Computed properties of K4Li4Te3S (I4mm)

This crystal was built from KLiTe (P4/nmm) by replacing 25% of the Te by S in an ordered pattern.

The geometry is from PBEsol (VASP, 520 eV cutoff) under symmetry constraints. Values from the machine-learned potential PET-OMAD-S follow a separate relaxation.

Computing times, on virtual CPUs of a shared Intel Xeon server
Method | k-points | One run
PBEsol (VASP) | 4×4×4 | 2.6 min on 1 CPU
PET-OMAD-S | n/a | under 1 s on 1 CPU
One run is the wall time to compute the 12-atom cell from scratch, at fixed geometry with those k-points, plus any analysis of its bands, orbitals and charges, which differs between methods.

Spin-orbit coupling is left out of the properties listed below, though the crystal holds Te. The formation energy's elemental references include the S8 molecule. The thermal expansion is from quasi-harmonic theory to first order, for the perfect crystal. Against 85 measured crystals, PBEsol's mean coefficient was typically 8% off in insulators and 12% in metals, mostly too low, and one time in ten a quarter off or more. The phonons were computed in supercells, with k-meshes of their own. The learned potential's expansion is only a rough guide: typically 10% off PBEsol's, and at times a third or more.

{"space_group": "I4mm (No. 107)", "abc_angstrom": [6.613, 6.613, 14.972], "angles": [90, 90, 90], "sites": [["Li", "8c", 0.2675, 0.2675, 0.2549], ["K", "2a", 0, 0, 0.0785], ["K", "2a", 0, 0, 0.5812], ["K", "4b", 0, 0.5, 0.4156], ["S", "2a", 0, 0, 0.8376], ["Te", "2a", 0, 0, 0.3505], ["Te", "4b", 0, 0.5, 0.1508]]}

Property | Method and value
Band gap (eV) | PBEsol gives 2.46
Formation energy (eV/atom) | PBEsol gives −1.099, PET-OMAD-S gives −1.104
Volume per atom (Å³) | PBEsol gives 27.28, PET-OMAD-S gives 27.23
Mean linear thermal expansion coefficient at 300 K (10⁻⁶/K) | PBEsol gives 31.5, PET-OMAD-S gives 28.3

In PBEsol the gap is direct in this ordered cell; the valence edge is mainly Te p.

At 0 K, PBEsol finds no imaginary vibration at the zone centre. Its PBEsol energy of mixing from KLiTe and KLiS in the P4/nmm structure is +19 meV/atom.